Cubic MnIn12 from first principles

This crystal was derived from MnAl12 (Im-3) by replacing Al by In.

How was it computed?
r2SCAN: meta-GGA DFT (VASP), gave the structure
PBEsol: plane-wave DFT (VASP), relaxed for itself
SevenNet-l3i5: machine-learned potential, relaxed for itself

Computing times, on virtual CPUs of a shared AMD EPYC server
Method | k-points | One run
r2SCAN (VASP) | 6×6×6 | not given
PBEsol (VASP) | 6×6×6 | not given
SevenNet-l3i5 | n/a | under 1 s on 1 CPU
PBEsol+DMFT (w2dynamics) | 6×6×6 | 13 min on 8 CPUs
One run is the wall time to compute the 13-atom cell from scratch, at fixed geometry with those k-points, plus any analysis of its bands, orbitals and charges, which differs between methods. DMFT's k-points and times are for primitive cells, which can have fewer atoms, and one run covers its bands and all the iterations of its loop.

r2SCAN tends to overstate a metal's moments. The formation energy's elemental references include antiferromagnetic fcc Mn. Optical values are for the mean permittivity over polarisations, from direct transitions, broadened by 0.1 eV or more, and lack excitons, local fields and phonons. They have a k-mesh of their own (8×8×8), which can leave them a few per cent off. Free electrons have Gaussian fillings of 0.2 eV here, and an assumed damping of 0.1 eV. In tests on known metals, the reflectance of orange or red light was typically 5 points off, but up to 30 in coloured ones such as copper and gold. In tests on known crystals, the index and extinction at 193 nm were typically 0.1 off, and at times 0.6. The density of states is a broadened average over interpolated bands, and can be 20% or more from the value at the Fermi level itself. The spins were started parallel, and another order may lie lower.

Where are the atoms?
data_MnIn12
_symmetry_space_group_name_H-M 'Im-3'
_symmetry_Int_Tables_number 204
_cell_length_a 8.666
_cell_length_b 8.666
_cell_length_c 8.666
_cell_angle_alpha 90
_cell_angle_beta 90
_cell_angle_gamma 90
loop_
_atom_site_label
_atom_site_fract_x
_atom_site_fract_y
_atom_site_fract_z
In1 0 0.3088 0.1846
Mn1 0 0 0

What does the calculation predict?
Property | r2SCAN | PBEsol | SevenNet-l3i5
Formation energy (eV/atom) | 0.000 | 0.064 | 0.043
Spin moment per atom (μB) | 0.30 | 0.26 | n/a
Volume per atom (Å³) | 25.03 | 24.04 | 25.60
Reflectance at 589 nm (%) | 85.4 | 83.5 | n/a
Refractive index at 589 nm | 1.52 | 1.82 | n/a
Extinction coefficient at 193 nm | 1.87 | 1.87 | n/a
Density of states within 0.4 eV of E_F (states/eV per atom) | 0.45 | 0.50 | n/a

It has no band gap in r2SCAN, and the states at the Fermi level are mainly In p and In s. r2SCAN-L in the program VASP has no result, as it failed a test of convergence. OFR2 in the program VASP has no result, as it failed a test of convergence. Dynamical mean-field theory (PBEsol+DMFT in w2dynamics; U = 6 eV and J = 0.76 eV on Mn d) describes the paramagnet at 600 K. Such results depend on U and J. The paramagnet is a metal whose carriers scatter strongly off the large moments of Mn, so no mass enhancement is given. It has unscreened d moments of up to 3.7 μB.

What is known of its stability?
At 0 K, SevenNet-l3i5 finds almost no stiffness against one strain.